Relaxed structures: ScVO4

In ScVO4, every Sc atom was replaced by Al or Ga. Each began in the structure of ScVO4, and the atoms and the lattice relaxed within its symmetry.

ScVO4 (I41/amd), relaxed in MS2 (VASP):
{"group": "I4_1/amd", "origin": 2, "cell": {"a": 6.827, "c": 6.126}, "sites": [["O", "16h", 0, 0.0574, 0.6948], ["Sc", "4b", 0, 0.25, 0.375], ["V", "4a", 0, 0.25, 0.875]]}

AlVO4 (started in I41/amd), relaxed in PBEsol (VASP):
{"group": "Fd-3m", "origin": 2, "cell": {"a": 8.073}, "sites": [["Al", "8a", 0.125, 0.125, 0.125], ["O", "32e", 0.0023, 0.0023, 0.7477], ["V", "8b", 0.125, 0.125, 0.625]]}

AlVO4 (I41/amd), relaxed in r2SCAN (VASP):
{"group": "I4_1/amd", "origin": 2, "cell": {"a": 5.704, "c": 8.07}, "sites": [["Al", "4a", 0, 0.25, 0.875], ["O", "16h", 0, 0.0042, 0.2521], ["V", "4b", 0, 0.25, 0.375]]}

AlVO4 (started in I41/amd), relaxed in MS2 (VASP):
{"group": "Fd-3m", "origin": 2, "cell": {"a": 8.081}, "sites": [["Al", "8a", 0.125, 0.125, 0.125], ["O", "32e", 0.0016, 0.0016, 0.7484], ["V", "8b", 0.125, 0.125, 0.625]]}

GaVO4 (started in I41/amd), relaxed in PBEsol (VASP):
{"group": "Fd-3m", "origin": 2, "cell": {"a": 8.204}, "sites": [["Ga", "8a", 0.125, 0.125, 0.125], ["O", "32e", 0.0046, 0.0046, 0.7454], ["V", "8b", 0.125, 0.125, 0.625]]}

GaVO4 (I41/amd), relaxed in r2SCAN (VASP):
{"group": "I4_1/amd", "origin": 2, "cell": {"a": 5.809, "c": 8.222}, "sites": [["Ga", "4a", 0, 0.25, 0.875], ["O", "16h", 0, 0.0093, 0.2547], ["V", "4b", 0, 0.25, 0.375]]}

GaVO4 (I41/amd), relaxed in MS2 (VASP):
{"group": "I4_1/amd", "origin": 2, "cell": {"a": 5.804, "c": 8.206}, "sites": [["Ga", "4b", 0, 0.25, 0.375], ["O", "16h", 0, 0.0076, 0.7538], ["V", "4a", 0, 0.25, 0.875]]}

AlVO4 (I41/amd), held on the lattice of ScVO4, relaxed in HSE06 (VASP):
{"group": "I4_1/amd", "origin": 2, "cell": {"a": 6.787, "c": 6.109}, "sites": [["Al", "4b", 0, 0.25, 0.375], ["O", "16h", 0, 0.0447, 0.7062], ["V", "4a", 0, 0.25, 0.875]]}

AlVO4 (I41/amd), held on the lattice of ScVO4, relaxed in PBEsol (VASP):
{"group": "I4_1/amd", "origin": 2, "cell": {"a": 6.78, "c": 6.083}, "sites": [["Al", "4b", 0, 0.25, 0.375], ["O", "16h", 0, 0.0424, 0.7052], ["V", "4a", 0, 0.25, 0.875]]}

AlVO4 (I41/amd), held on the lattice of ScVO4, relaxed in r2SCAN (VASP):
{"group": "I4_1/amd", "origin": 2, "cell": {"a": 6.798, "c": 6.132}, "sites": [["Al", "4b", 0, 0.25, 0.375], ["O", "16h", 0, 0.0422, 0.7063], ["V", "4a", 0, 0.25, 0.875]]}

AlVO4 (I41/amd), held on the lattice of ScVO4, relaxed in MS2 (VASP):
{"group": "I4_1/amd", "origin": 2, "cell": {"a": 6.827, "c": 6.126}, "sites": [["Al", "4b", 0, 0.25, 0.375], ["O", "16h", 0, 0.0418, 0.7052], ["V", "4a", 0, 0.25, 0.875]]}
